Computed properties of TiNbCu2 (Pmm2)

This crystal was derived from TiTaCu2 (Pmm2; itself made from Ti by substitution) by replacing Ta by Nb.

Method
The geometry is from PBE (GPAW, 550 eV cutoff) under symmetry constraints.

Computing times, on virtual CPUs of a shared server
Method | k-points | One run
PBE (GPAW) | 13×8×8 | 2.3 min on 2 CPUs
One run is the wall time to compute the 4-atom cell from scratch, at fixed geometry with those k-points, plus any analysis of its bands, orbitals and charges, which differs between methods.

A machine-learned potential finds that this structure, once disturbed, distorts and gains at least 121 meV per atom. The density of states is a broadened average over interpolated bands, and can be 20% or more from the value at the Fermi level itself. The Fermi velocity is from interpolated bands, which at times puts it 10 to 20% too low.

Properties
Formation energy (eV/atom): PBE gives 0.139
Volume per atom (Å³): PBE gives 14.95
Density of states at E_F (states/eV per atom): PBE gives 0.74
Mean Fermi velocity (10⁵ m/s): PBE gives 3.7

It has no band gap in PBE, and the states at the Fermi level are mainly Ti d and Nb d. The machine-learned potential PET-OMat-S has no result, as its cell changes shape by over a third as it relaxes.

Stability
In PBE it is unstable against its elements.

Structure
The crystal is orthorhombic (Pmm2). Its primitive cell in extended XYZ format, in Å:
4
Lattice="2.7297 0 0 0 4.6627 0 0 0 4.6974" pbc="T T T"
Ti 0 0 3.913
Cu 1.365 2.331 3.145
Cu 0 2.331 0.784
Nb 1.365 0 1.553